MgPb7Se7S (Cm)

This crystal was modelled from MgPb7Se8 (C2/m; itself made from PbSe by substitution) by replacing 12.5% of the Se by S in an ordered pattern.

How was it computed?
r2SCAN: meta-GGA DFT (VASP), gave the structure
HSE06: hybrid DFT (VASP), at the r2SCAN geometry
PBEsol: plane-wave DFT (VASP), relaxed for itself

Computing times, on virtual CPUs of a shared Intel Xeon server
Method | k-points | One run
r2SCAN (VASP) | 6×3×6 | 3.9 min on 8 CPUs
PBEsol (VASP) | 6×3×6 | 4.2 min on 4 CPUs
HSE06 (VASP) | 3×2×3 | 10 min on 16 CPUs
One run is the wall time to compute the 16-atom cell from scratch, at fixed geometry with those k-points, plus any analysis of its bands, orbitals and charges, which differs between methods.

Spin-orbit coupling is left out of the properties listed below, though the crystal holds Pb. The formation energy's elemental references include the S8 molecule.

What does the calculation predict?
Method | Band gap (eV) | Formation energy (eV/atom) | Volume per atom (Å³) | Harmonic-mean electron mass (m_e)
r2SCAN | 0.88 | −0.757 | 28.08 | 0.201
HSE06 | 1.05 | n/a | n/a | n/a
PBEsol | 0.43 | −0.614 | 27.10 | 0.172

In r2SCAN the gap is indirect; the valence edge is mainly Se p and Pb s; the conduction edge is mainly Pb p and Se s.

What is known of its stability?
At 0 K, the machine-learned potential PET-OMAD-S finds no imaginary vibration in a supercell of 32 atoms.

Where are the atoms?
The crystal is monoclinic, Cm (No. 8), with a = 28.095 Å, b = 4.286 Å, c = 7.487 Å, β = 94.8°. Its sites are Mg 2a (0.9998, 0, 0.502); S 2a (0.8133, 0, 0.424); Se 2a (0.3154, 0, 0.947), 2a (0.4450, 0, 0.335), 2a (0.5549, 0, 0.665), 2a (0.6867, 0, 0.054), 2a (0.9407, 0, 0.785), 2a (0.0571, 0, 0.209), 2a (0.1871, 0, 0.570); Pb 2a (0.7505, 0, 0.751), 2a (0.2531, 0, 0.255), 2a (0.3764, 0, 0.618), 2a (0.4989, 0, 0.997), 2a (0.6214, 0, 0.377), 2a (0.8767, 0, 0.139), 2a (0.1231, 0, 0.872).